Relaxed structures: WGeSi

One point defect at a time was put into WGeSi: Si vacancy; Si-on-Ge antisite; W vacancy. The perfect cell has 36 atoms. Its lattice was held, and the atoms relaxed.

WGeSi (C2/m), relaxed in r2SCAN:
{"group": "C2/m", "cell": {"a": 8.625, "b": 3.266, "c": 6.55, "beta": 112.28}, "sites": [["Ge", "4i", 0.1656, 0.5, 0.089], ["Si", "4i", 0.1617, 0.5, 0.5746], ["W", "4i", 0.0017, 0, 0.2576]]}

A neutral Si vacancy in WGeSi (C2/m), 36-atom cell, relaxed in r2SCAN:
35
Lattice="1.819 4.8995 6.0644 1.819 -4.8995 6.0644 8.6246 0 0.0144" pbc="T T T"
Ge 5.49 0 0.639
W 8.017 0 1.568
Si 2.03 0 2.641
Si 6.108 -1.565 2.656
Si 6.108 1.565 2.656
Si 8.614 -1.626 3.481
Si 8.614 1.626 3.481
W 6.767 -3.283 4.51
W 2.405 -1.688 4.532
W 6.833 0 4.548
W 2.405 1.688 4.532
W 6.767 3.283 4.51
Ge 4.914 -1.559 5.435
Ge 4.914 1.559 5.435
Ge 9.225 -3.266 5.54
Ge 9.238 0 5.533
Ge 9.225 3.266 5.54
Ge 3.039 0 6.547
Ge 3.04 -3.276 6.621
Ge 7.341 -1.636 6.622
Ge 7.341 1.636 6.622
Ge 3.04 3.276 6.621
W 5.486 -3.208 7.566
W 5.486 3.208 7.566
W 9.802 -1.636 7.65
W 5.499 0 7.658
W 9.802 1.636 7.65
Si 3.666 -1.626 8.629
Si 3.666 1.626 8.629
Si 7.977 0 8.65
Si 6.09 -1.692 9.558
Si 10.41 0 9.564
Si 6.09 1.692 9.558
W 4.264 0 10.552
Ge 6.736 0 11.581

A neutral Si vacancy in WGeSi (C2/m), 36-atom cell, relaxed in PBEsol:
35
Lattice="1.8302 4.88 6.0473 1.8302 -4.88 6.0473 8.6267 0 0.0297" pbc="T T T"
Ge 5.497 0 0.631
W 8.022 0 1.577
Si 2.033 0 2.633
Si 6.102 -1.55 2.656
Si 6.102 1.55 2.656
Si 8.625 -1.619 3.489
Si 8.625 1.619 3.489
W 6.778 -3.269 4.508
W 2.418 -1.679 4.521
W 6.844 0 4.545
W 2.418 1.679 4.521
W 6.778 3.269 4.508
Ge 4.921 -1.547 5.423
Ge 4.921 1.547 5.423
Ge 9.237 -3.253 5.542
Ge 9.251 0 5.536
Ge 9.237 3.253 5.542
Ge 3.05 0 6.536
Ge 3.057 -3.263 6.602
Ge 7.356 -1.631 6.611
Ge 7.356 1.631 6.611
Ge 3.057 3.263 6.602
W 5.501 -3.198 7.553
W 9.819 -1.63 7.642
W 5.514 0 7.641
W 9.819 1.63 7.642
W 5.501 3.198 7.553
Si 3.68 -1.621 8.603
Si 7.991 0 8.633
Si 3.68 1.621 8.603
Si 6.111 -1.679 9.54
Si 6.111 1.679 9.54
Si 10.433 0 9.555
W 4.286 0 10.526
Ge 6.757 0 11.557

A neutral Si-on-Ge antisite in WGeSi (C2/m), 36-atom cell, relaxed in r2SCAN:
36
Lattice="1.819 4.8995 6.0644 1.819 -4.8995 6.0644 8.6246 0 0.0144" pbc="T T T"
Si 5.503 0 0.546
W 7.972 0 1.564
Si 6.166 -1.615 2.569
Si 1.859 0 2.581
Si 6.166 1.615 2.569
Si 8.582 -1.636 3.499
Si 4.275 0 3.494
Si 8.582 1.636 3.499
W 6.763 -3.274 4.524
W 2.446 -1.635 4.503
W 6.759 0 4.511
W 2.446 1.635 4.503
W 6.763 3.274 4.524
Ge 9.22 -3.285 5.549
Ge 4.926 -1.636 5.53
Ge 9.238 0 5.535
Ge 4.926 1.636 5.53
Ge 9.22 3.285 5.549
Ge 3.025 -3.268 6.602
Ge 7.342 -1.632 6.614
Ge 3.027 0 6.606
Ge 7.342 1.632 6.614
Ge 3.025 3.268 6.602
W 5.52 -3.28 7.625
W 9.818 -1.634 7.64
W 5.504 0 7.633
W 9.818 1.634 7.64
W 5.52 3.28 7.625
Si 3.678 -1.634 8.648
Si 3.678 1.634 8.648
Si 7.992 0 8.658
Si 6.096 -1.633 9.554
Si 10.41 0 9.56
Si 6.096 1.633 9.554
W 4.269 0 10.569
Ge 6.759 0 11.603

A neutral Si-on-Ge antisite in WGeSi (C2/m), 36-atom cell, relaxed in PBEsol:
36
Lattice="1.8302 4.88 6.0473 1.8302 -4.88 6.0473 8.6267 0 0.0297" pbc="T T T"
Si 5.509 0 0.552
W 7.976 0 1.574
Si 6.167 -1.61 2.568
Si 1.859 0 2.571
Si 6.167 1.61 2.568
Si 8.595 -1.629 3.508
Si 4.287 0 3.495
Si 8.595 1.629 3.508
W 6.774 -3.262 4.52
W 2.455 -1.629 4.492
W 6.77 0 4.508
W 2.455 1.629 4.492
W 6.774 3.262 4.52
Ge 9.231 -3.271 5.548
Ge 4.935 -1.629 5.523
Ge 9.248 0 5.536
Ge 4.935 1.629 5.523
Ge 9.231 3.271 5.548
Ge 3.039 -3.255 6.583
Ge 7.357 -1.625 6.603
Ge 3.041 0 6.587
Ge 7.357 1.625 6.603
Ge 3.039 3.255 6.583
W 5.533 -3.267 7.609
W 9.833 -1.628 7.632
W 5.518 0 7.618
W 9.833 1.628 7.632
W 5.533 3.267 7.609
Si 3.69 -1.628 8.62
Si 8.004 0 8.638
Si 3.69 1.628 8.62
Si 6.119 -1.627 9.538
Si 6.119 1.627 9.538
Si 10.434 0 9.552
W 4.29 0 10.541
Ge 6.777 0 11.577

A neutral W vacancy in WGeSi (C2/m), 36-atom cell, relaxed in r2SCAN:
35
Lattice="1.819 4.8995 6.0644 1.819 -4.8995 6.0644 8.6246 0 0.0144" pbc="T T T"
Ge 5.526 0 0.562
W 8.002 0 1.597
Si 6.199 -1.601 2.638
Si 1.849 0 2.584
Si 6.199 1.601 2.638
Si 8.557 -1.641 3.497
Si 4.245 0 3.48
Si 8.557 1.641 3.497
W 6.76 -3.284 4.51
W 2.443 -1.625 4.505
W 2.443 1.625 4.505
W 6.76 3.284 4.51
Ge 9.237 -3.256 5.543
Ge 5.007 -1.544 5.478
Ge 9.166 0 5.511
Ge 5.007 1.544 5.478
Ge 9.237 3.256 5.543
Ge 3.055 -3.234 6.591
Ge 7.325 -1.649 6.626
Ge 2.992 0 6.593
Ge 7.325 1.649 6.626
Ge 3.055 3.234 6.591
W 9.811 -1.624 7.627
W 5.477 0 7.637
W 9.811 1.624 7.627
W 5.506 -3.276 7.653
W 5.506 3.276 7.653
Si 3.661 -1.646 8.643
Si 7.979 0 8.631
Si 3.661 1.646 8.643
Si 6.094 -1.633 9.56
Si 10.415 0 9.557
Si 6.094 1.633 9.56
W 4.271 0 10.565
Ge 6.733 0 11.607

A neutral W vacancy in WGeSi (C2/m), 36-atom cell, relaxed in PBEsol:
35
Lattice="1.8302 4.88 6.0473 1.8302 -4.88 6.0473 8.6267 0 0.0297" pbc="T T T"
Ge 5.532 0 0.567
W 8.009 0 1.601
Si 6.198 -1.588 2.641
Si 1.851 0 2.57
Si 6.198 1.588 2.641
Si 8.564 -1.625 3.512
Si 4.257 0 3.477
Si 8.564 1.625 3.512
W 6.771 -3.273 4.508
W 2.453 -1.618 4.493
W 2.453 1.618 4.493
W 6.771 3.273 4.508
Ge 9.249 -3.244 5.544
Ge 5.016 -1.537 5.469
Ge 9.178 0 5.514
Ge 5.016 1.537 5.469
Ge 9.249 3.244 5.544
Ge 3.07 -3.22 6.57
Ge 7.342 -1.637 6.609
Ge 3.007 0 6.575
Ge 7.342 1.637 6.609
Ge 3.07 3.22 6.57
W 5.521 -3.261 7.633
W 9.826 -1.619 7.621
W 5.49 0 7.623
W 9.826 1.619 7.621
W 5.521 3.261 7.633
Si 3.672 -1.641 8.618
Si 7.993 0 8.612
Si 3.672 1.641 8.618
Si 6.117 -1.627 9.543
Si 10.438 0 9.548
Si 6.117 1.627 9.543
W 4.292 0 10.537
Ge 6.755 0 11.583
